La4NiS7 (C2/m)

The starting structure is a calculated one from the Open Quantum Materials Database.

How was it computed?
r2SCAN: meta-GGA DFT (VASP), gave the structure
PBEsol: plane-wave DFT (VASP), relaxed for itself
PET-OMat-S: machine-learned potential, relaxed for itself

Computing times, on virtual CPUs of a shared Intel Xeon server
Method | k-points | One run
r2SCAN (VASP) | 7×7×7 | not given
PBEsol (VASP) | 7×7×7 | not given
HSE06 (VASP) | 4×4×4 | not given
PET-OMat-S | n/a | under 1 s on 1 CPU
PBEsol+DMFT (w2dynamics) | 8×8×8 | 18 min on 16 CPUs
One run is the wall time to compute the 12-atom cell from scratch, at fixed geometry with those k-points, plus any analysis of its bands, orbitals and charges, which differs between methods. DMFT's k-points and times are for primitive cells, which can have fewer atoms, and one run covers its bands and all the iterations of its loop.

A machine-learned potential finds that this structure, once disturbed, distorts and gains at least 6 meV per atom. r2SCAN tends to overstate a metal's moments. The formation energy's elemental references include the S8 molecule. The spins were started parallel, and another order may lie lower.

What does the calculation predict?
Property | Method and value
Formation energy (eV/atom) | r2SCAN gives −2.089, PBEsol gives −1.837, PET-OMat-S gives −1.817
Spin moment per atom (μB) | r2SCAN gives 0.05, PBEsol gives 0.02
Volume per atom (Å³) | r2SCAN gives 24.59, PBEsol gives 23.46, PET-OMat-S gives 24.58
Bulk modulus (GPa) | PET-OMat-S gives 59

It has no band gap in r2SCAN, and the states at the Fermi level are mainly Ni d and S p. Dynamical mean-field theory (PBEsol+DMFT in w2dynamics; U = 8.5 eV and J = 0.93 eV on Ni d; a static U of 3 eV on S p; no 4f states) describes the paramagnet at 600 K. Such results depend on U and J, and some true Mott insulators stay metals. The paramagnet is a Fermi liquid. It has a mass enhancement of 3.3 and unscreened d moments of up to 0.8 μB.

What is known of its stability?
At 0 K, PET-OMat-S finds it unstable, with imaginary vibration at the zone centre (down to 78i cm⁻¹).

Where are the atoms?
data_La4NiS7
_symmetry_space_group_name_H-M 'C2/m'
_symmetry_Int_Tables_number 12
_cell_length_a 15.333
_cell_length_b 4.614
_cell_length_c 10.808
_cell_angle_alpha 90
_cell_angle_beta 129.47
_cell_angle_gamma 90
loop_
_atom_site_label
_atom_site_fract_x
_atom_site_fract_y
_atom_site_fract_z
S1 0 0.5 0
S2 0.0627 0 0.2506
S3 0.7783 0 0.1344
S4 0.3629 0 0.4543
Ni1 0 0 0
La1 0.2837 0 0.6777
La2 0.4117 0 0.2172